Relaxed structures: Zr5BSn3

One point defect at a time was put into Zr5BSn3: Zr vacancy (17-fold site); Sn vacancy. The perfect cell has 36 atoms. Its lattice was held, and the atoms relaxed.

Zr5BSn3 (P63/mcm), relaxed in r2SCAN+SOC:
{"group": "P6_3/mcm", "cell": {"a": 8.549, "c": 5.83}, "sites": [["B", "2b", 0, 0, 0], ["Sn", "6g", 0, 0.3987, 0.75], ["Zr", "4d", "1/3", "2/3", 0], ["Zr", "6g", 0, 0.2302, 0.25]]}

A neutral Zr vacancy (17-fold site) in Zr5BSn3 (P63/mcm), 36-atom cell, relaxed in r2SCAN:
{"group": "Amm2", "cell": {"a": 11.66, "b": 14.811, "c": 8.551}, "sites": [["B", "4c", 0.1272, 0, 0.0029], ["B", "4c", 0.3969, 0, 0.9914], ["Sn", "2a", 0, 0, 0.4038], ["Sn", "2b", 0.5, 0, 0.4025], ["Sn", "4c", 0.2494, 0, 0.5991], ["Sn", "4d", 0, 0.1984, 0.801], ["Sn", "4e", 0.5, 0.1842, 0.8008], ["Sn", "8f", 0.2491, 0.1989, 0.1991], ["Zr", "2a", 0, 0, 0.7739], ["Zr", "4c", 0.2531, 0, 0.2279], ["Zr", "4d", 0, 0.1141, 0.1175], ["Zr", "4e", 0.5, 0.1174, 0.1233], ["Zr", "8f", 0.1259, 0.1674, 0.4993], ["Zr", "8f", 0.253, 0.1117, 0.8864], ["Zr", "8f", 0.376, 0.1698, 0.496]]}

A neutral Zr vacancy (17-fold site) in Zr5BSn3 (P63/mcm), 36-atom cell, relaxed in PBEsol:
{"group": "Amm2", "cell": {"a": 11.505, "b": 14.678, "c": 8.474}, "sites": [["B", "4c", 0.0927, 0, 0.0107], ["B", "4c", 0.3732, 0, 0.9971], ["Sn", "2a", 0, 0, 0.5952], ["Sn", "2b", 0.5, 0, 0.5971], ["Sn", "4c", 0.2478, 0, 0.401], ["Sn", "4d", 0, 0.1798, 0.1988], ["Sn", "4e", 0.5, 0.1984, 0.1984], ["Sn", "8f", 0.252, 0.1989, 0.8012], ["Zr", "2b", 0.5, 0, 0.2279], ["Zr", "4c", 0.2442, 0, 0.7743], ["Zr", "4d", 0, 0.1207, 0.8717], ["Zr", "4e", 0.5, 0.1151, 0.8817], ["Zr", "8f", 0.1235, 0.1716, 0.5053], ["Zr", "8f", 0.2476, 0.1121, 0.1137], ["Zr", "8f", 0.3739, 0.1669, 0.5001]]}

A neutral Zr vacancy (17-fold site) in Zr5BSn3 (P63/mcm), 36-atom cell, relaxed in r2SCAN+SOC:
{"group": "Amm2", "cell": {"a": 11.66, "b": 14.807, "c": 8.549}, "sites": [["B", "4c", 0.11, 0, 0.0067], ["B", "4c", 0.374, 0, 0.9968], ["Sn", "2a", 0, 0, 0.5976], ["Sn", "2b", 0.5, 0, 0.5965], ["Sn", "4c", 0.2505, 0, 0.4004], ["Sn", "4d", 0, 0.1849, 0.1997], ["Sn", "4e", 0.5, 0.1984, 0.199], ["Sn", "8f", 0.251, 0.1989, 0.8011], ["Zr", "2b", 0.5, 0, 0.2269], ["Zr", "4c", 0.2487, 0, 0.7703], ["Zr", "4d", 0, 0.1159, 0.8787], ["Zr", "4e", 0.5, 0.1146, 0.882], ["Zr", "8f", 0.1241, 0.1698, 0.5043], ["Zr", "8f", 0.2482, 0.1122, 0.114], ["Zr", "8f", 0.3741, 0.1673, 0.5009]]}

A neutral Sn vacancy in Zr5BSn3 (P63/mcm), 36-atom cell, relaxed in r2SCAN:
{"group": "Amm2", "cell": {"a": 11.66, "b": 14.811, "c": 8.551}, "sites": [["B", "4c", 0.1219, 0, 0.9978], ["B", "4c", 0.3724, 0, 0.0097], ["Sn", "2a", 0, 0, 0.3964], ["Sn", "4c", 0.2533, 0, 0.6034], ["Sn", "4d", 0, 0.1994, 0.7983], ["Sn", "4e", 0.5, 0.2004, 0.8019], ["Sn", "8f", 0.2543, 0.2004, 0.1971], ["Zr", "2a", 0, 0, 0.7656], ["Zr", "2b", 0.5, 0, 0.784], ["Zr", "4c", 0.2421, 0, 0.2284], ["Zr", "4d", 0, 0.1168, 0.1137], ["Zr", "4e", 0.5, 0.1132, 0.1181], ["Zr", "8f", 0.1278, 0.1668, 0.4973], ["Zr", "8f", 0.2477, 0.1153, 0.8856], ["Zr", "8f", 0.3783, 0.1607, 0.4982]]}

A neutral Sn vacancy in Zr5BSn3 (P63/mcm), 36-atom cell, relaxed in PBEsol:
{"group": "Amm2", "cell": {"a": 11.505, "b": 14.678, "c": 8.474}, "sites": [["B", "4c", 0.1276, 0, 0.992], ["B", "4c", 0.3771, 0, 0.0021], ["Sn", "2b", 0.5, 0, 0.6035], ["Sn", "4c", 0.2482, 0, 0.3957], ["Sn", "4d", 0, 0.2004, 0.1969], ["Sn", "4e", 0.5, 0.1992, 0.2018], ["Sn", "8f", 0.2454, 0.2002, 0.8033], ["Zr", "2a", 0, 0, 0.2193], ["Zr", "2b", 0.5, 0, 0.2351], ["Zr", "4c", 0.2564, 0, 0.7695], ["Zr", "4d", 0, 0.113, 0.8803], ["Zr", "4e", 0.5, 0.117, 0.8858], ["Zr", "8f", 0.1213, 0.1597, 0.5017], ["Zr", "8f", 0.2515, 0.116, 0.1152], ["Zr", "8f", 0.372, 0.1669, 0.5029]]}

A neutral Sn vacancy in Zr5BSn3 (P63/mcm), 36-atom cell, relaxed in r2SCAN+SOC:
{"group": "Amm2", "cell": {"a": 11.66, "b": 14.807, "c": 8.549}, "sites": [["B", "4c", 0.1276, 0, 0.9903], ["B", "4c", 0.3781, 0, 0.0022], ["Sn", "2b", 0.5, 0, 0.6036], ["Sn", "4c", 0.2466, 0, 0.3966], ["Sn", "4d", 0, 0.2004, 0.198], ["Sn", "4e", 0.5, 0.1994, 0.2017], ["Sn", "8f", 0.2457, 0.2004, 0.8029], ["Zr", "2a", 0, 0, 0.2161], ["Zr", "2b", 0.5, 0, 0.2345], ["Zr", "4c", 0.2579, 0, 0.7716], ["Zr", "4d", 0, 0.1132, 0.8819], ["Zr", "4e", 0.5, 0.1168, 0.8862], ["Zr", "8f", 0.1217, 0.1607, 0.5018], ["Zr", "8f", 0.2523, 0.1153, 0.1145], ["Zr", "8f", 0.3722, 0.1668, 0.5027]]}
